NaCrNbO5 (C2/c)

The starting structure is that of NaGeTaO5 (C2/c), with Ge replaced by Cr, and Ta replaced by Nb.

Method
VASP relaxed the atoms and the lattice in PBE+U, with PBE PAW potentials (O, Na_pv, Cr_pv, Nb_pv), a 520 eV cutoff, Gaussian smearing of 0.05 eV, U = 3.7 eV on Cr d and 4×4×3 k-points along the computed cell's own vectors. r2SCAN was run once at that geometry, with no U, from the same starting spins. Its potential for Cr has the 3p shell in the core. The spins are collinear and spin–orbit coupling is left out, so no moment has an orbital part. An atom's moment is the part within a sphere round it, so the atoms' moments needn't add up to the cell's. In a test, such moments on V to Ni lay typically 0.2 to 0.4 μB from measured ordered moments. In a test, a search of spin orders like the one below ended with antiparallel spins for three in four known antiferromagnets, and with parallel ones for seven in eight ferromagnets.

Computing times, on virtual CPUs of a shared server
Method | k-points | Work | Runs | Total CPU time
PBE+U (VASP) | 4×4×3 | 1 cell of 16 atoms, relaxed | 3 | 29 min
r2SCAN (VASP) | 4×4×3 | 1 cell of 16 atoms, fixed geometry | 1 | 27 min
A total includes any relaxation, mostly from another method's geometry, and further runs for band edges, spin states, other properties or references, whose cells and meshes can differ.

The PBE+U formation energy is against the pure elements, each relaxed by the same method but with no U on Cr. It includes the fitted corrections of Wang et al. (2021) that the Materials Project uses: −0.687 eV for each O and −1.999 eV for each Cr. In a test on known compounds, such values lay typically 0.05 eV per atom from measured enthalpies, and over 0.18 in one case of ten. It doesn't show whether the crystal is stable against other compounds.

Results
Property | Method and value
Net spin moment of the 16-atom cell | PBE+U gives 4.00 μB, r2SCAN gives 4.00 μB
Formation energy | PBE+U gives −2.465 eV/atom
Volume | PBE+U gives 13.78 Å³ per atom

In PBE+U the state given has parallel spins, and a gap at the computed k-points. Its spins started with sizes of 4 μB on Cr and 0.6 μB on Nb. The crystal was first relaxed from a start with parallel spins, and one other pattern of signs was then tried at that geometry. The first state is the one given. The other had antiparallel spins that cancel, and lay within 1 meV per atom of Cr of it, above or below. So small a difference leaves the true order open. The relaxation kept the symmetry of the atoms and their starting spins. Any distortions of under 0.02 Å were then averaged out.

Structure
The crystal is monoclinic, C2/c (No. 15), with a = 7.077 Å, b = 9.116 Å, c = 7.559 Å, β = 115.3°. These and the sites are of the conventional cell, and the computed one has 16 atoms.

Element | Site | Position | Spin moment in PBE+U (μB) | Spin moment in r2SCAN (μB)
O | 4e | 0, 0.0653, 3/4 | 0.00 | 0.00
O | 8f | 0.0923, 0.2062, 0.1089 | −0.02 | 0.00
O | 8f | 0.3015, 0.0577, 0.5939 | −0.02 | 0.00
Na | 4e | 0, 0.6755, 1/4 | 0.00 | 0.00
Cr | 4e | 0, 0.3194, 1/4 | 1.95 | 1.82
Nb | 4a | 0, 0, 0 | 0.07 | 0.10